Relaxed structures: Ti2CoZn

In Ti2CoZn, one Zn atom in 8 was replaced by Ni or Au. All runs used one cell of 32 atoms, in which the atoms and the lattice relaxed.

Ni substituting for Zn in Ti2CoZn (P4/mmm), 1 in 8, spin-polarized, relaxed in r2SCAN:
{"group": "I4/mmm", "cell": {"a": 8.595, "c": 12.296}, "sites": [["Co", "4d", 0, 0.5, 0.25], ["Co", "4e", 0, 0, 0.2505], ["Co", "8f", 0.25, 0.25, 0.25], ["Ni", "2a", 0, 0, 0], ["Ti", "16n", 0, 0.247, 0.1292], ["Ti", "16n", 0, 0.2512, 0.3671], ["Zn", "2b", 0, 0, 0.5], ["Zn", "4c", 0, 0.5, 0], ["Zn", "8h", 0.2477, 0.2477, 0.5]]}

Ni substituting for Zn in Ti2CoZn (P4/mmm), 1 in 8, spin-polarized, relaxed in PBEsol:
{"group": "I4/mmm", "cell": {"a": 8.435, "c": 12.298}, "sites": [["Co", "4d", 0, 0.5, 0.25], ["Co", "4e", 0, 0, 0.2517], ["Co", "8f", 0.25, 0.25, 0.25], ["Ni", "2a", 0, 0, 0], ["Ti", "16n", 0, 0.2455, 0.1312], ["Ti", "16n", 0, 0.2518, 0.3647], ["Zn", "2b", 0, 0, 0.5], ["Zn", "4c", 0, 0.5, 0], ["Zn", "8h", 0.2474, 0.2474, 0.5]]}

Ni substituting for Zn in Ti2CoZn (P4/mmm), 1 in 8, spin-polarized, relaxed in r2SCAN+rVV10:
{"group": "I4/mmm", "cell": {"a": 8.57, "c": 12.248}, "sites": [["Co", "4d", 0, 0.5, 0.25], ["Co", "4e", 0, 0, 0.2505], ["Co", "8f", 0.25, 0.25, 0.25], ["Ni", "2a", 0, 0, 0], ["Ti", "16n", 0, 0.247, 0.129], ["Ti", "16n", 0, 0.2511, 0.3672], ["Zn", "2b", 0, 0, 0.5], ["Zn", "4c", 0, 0.5, 0], ["Zn", "8h", 0.2477, 0.2477, 0.5]]}

Au substituting for Zn in Ti2CoZn (P4/mmm), 1 in 8, spin-polarized, relaxed in r2SCAN:
{"group": "I4/mmm", "cell": {"a": 8.595, "c": 12.541}, "sites": [["Au", "2a", 0, 0, 0], ["Co", "4d", 0, 0.5, 0.25], ["Co", "4e", 0, 0, 0.2512], ["Co", "8f", 0.25, 0.25, 0.25], ["Ti", "16n", 0, 0.2486, 0.3689], ["Ti", "16n", 0, 0.2544, 0.1356], ["Zn", "2b", 0, 0, 0.5], ["Zn", "4c", 0, 0.5, 0], ["Zn", "8h", 0.2497, 0.2497, 0]]}

Au substituting for Zn in Ti2CoZn (P4/mmm), 1 in 8, spin-polarized, relaxed in PBEsol:
{"group": "I4/mmm", "cell": {"a": 8.422, "c": 12.554}, "sites": [["Au", "2a", 0, 0, 0], ["Co", "4d", 0, 0.5, 0.25], ["Co", "4e", 0, 0, 0.257], ["Co", "8f", 0.25, 0.25, 0.25], ["Ti", "16n", 0, 0.2491, 0.3678], ["Ti", "16n", 0, 0.2535, 0.1392], ["Zn", "2b", 0, 0, 0.5], ["Zn", "4c", 0, 0.5, 0], ["Zn", "8h", 0.2474, 0.2474, 0]]}

Au substituting for Zn in Ti2CoZn (P4/mmm), 1 in 8, spin-polarized, relaxed in r2SCAN+rVV10:
{"group": "I4/mmm", "cell": {"a": 8.57, "c": 12.483}, "sites": [["Au", "2a", 0, 0, 0], ["Co", "4d", 0, 0.5, 0.25], ["Co", "4e", 0, 0, 0.2511], ["Co", "8f", 0.25, 0.25, 0.25], ["Ti", "16n", 0, 0.2485, 0.3692], ["Ti", "16n", 0, 0.2546, 0.1355], ["Zn", "2b", 0, 0, 0.5], ["Zn", "4c", 0, 0.5, 0], ["Zn", "8h", 0.2494, 0.2494, 0]]}
